Monoclinic Sn4N5 from first principles

Sn4N5 was modelled from Zr4N5 (C2/m) by replacing Zr by Sn.

The geometry is from r2SCAN (500 eV cutoff) under symmetry constraints. Values from the hybrid HSE06, PBEsol and the machine-learned potential MACE-MPA-0 follow a separate relaxation.

Computing times, on virtual CPUs of a shared AMD EPYC server
Method | k-points | One run
r2SCAN | 12×12×12 | 2.4 min on 2 CPUs
PBEsol | 12×12×12 | 1.9 min on 2 CPUs
HSE06 | 11×11×11 | 59 s on 16 CPUs
MACE-MPA-0 | n/a | under 1 s on 1 CPU
One run is the wall time to compute the 9-atom cell from scratch, at fixed geometry with those k-points, plus any analysis of its bands, orbitals and charges, which differs between methods.

HSE06 tends to make a metal's bands too wide and its moments too large, so a GGA is often nearer to measurement. The density of states is a broadened average over interpolated bands, and can be 20% or more from the value at the Fermi level itself.

The crystal is monoclinic (C2/m). Its primitive cell in fractional coordinates:
a, b, c = 3.255, 5.699, 7.167 Å; α, β, γ = 78.81°, 103.13°, 106.6°
N 0 0 0
N 0.8003 0.4197 0.1809
N 0.1997 0.5803 0.8191
N 0.6238 0.8765 0.3712
N 0.3762 0.1235 0.6288
Sn 0.7714 0.8603 0.6825
Sn 0.2286 0.1397 0.3175
Sn 0.5885 0.2937 0.8833
Sn 0.4115 0.7063 0.1167

At 0 K, MACE-MPA-0 finds no imaginary vibration in a supercell of 72 atoms. In r2SCAN it is unstable against its elements.

Method | Formation energy (eV/atom) | Volume per atom (Å³) | Bulk modulus (GPa) | Density of states at E_F (states/eV per atom)
r2SCAN | 0.369 | 13.66 | n/a | 0.18
HSE06 | 0.546 | 13.49 | n/a | 0.16
PBEsol | 0.305 | 13.67 | n/a | 0.19
MACE-MPA-0 | 0.319 | 13.86 | 125 | n/a

It has no band gap in r2SCAN, and the states at the Fermi level are mainly Sn s and N p. It has none in HSE06 either.